Relaxed structures: GeS

A uniaxial stress strained a sheet of GeS in its plane, at right angles to a shortest lattice vector. Positive strain is tensile. The atoms and the rest of the lattice relaxed, so that the only stress is the imposed one.

A sheet of GeS, -0.8% uniaxial strain in its plane, at right angles to a shortest lattice vector, relaxed in PBEsol (VASP) (doubtful):
4
Lattice="0 3.7585 0 -3.9772 0 0 0 0 15.6827" pbc="T T F"
Ge -1.579 0.94 6.641
S -3.882 2.819 6.688
S -1.894 0.94 8.995
Ge -3.567 2.819 9.041

A sheet of GeS, +0.8% uniaxial strain in its plane, at right angles to a shortest lattice vector, relaxed in PBEsol (VASP) (doubtful):
4
Lattice="0 3.7292 0 -4.0414 0 0 0 0 15.6827" pbc="T T F"
Ge -1.588 0.932 6.632
S -3.961 2.797 6.7
S -1.94 0.932 8.983
Ge -3.609 2.797 9.051

A sheet of GeS, +1.6% uniaxial strain in its plane, at right angles to a shortest lattice vector, relaxed in PBEsol (VASP) (doubtful):
4
Lattice="0 3.7138 0 -4.0735 0 0 0 0 15.6827" pbc="T T F"
Ge -1.593 0.928 6.628
S -3.999 2.785 6.706
S -1.963 0.928 8.977
Ge -3.63 2.785 9.055

A sheet of GeS, +1.6% uniaxial strain in its plane, at right angles to a shortest lattice vector, other dimensions held, relaxed in PBEsol (VASP) (doubtful):
4
Lattice="0 3.7439 0 -4.0735 0 0 0 0 15.6827" pbc="T T F"
Ge -1.592 0.936 6.63
S -4.001 2.808 6.706
S -1.964 0.936 8.977
Ge -3.629 2.808 9.053
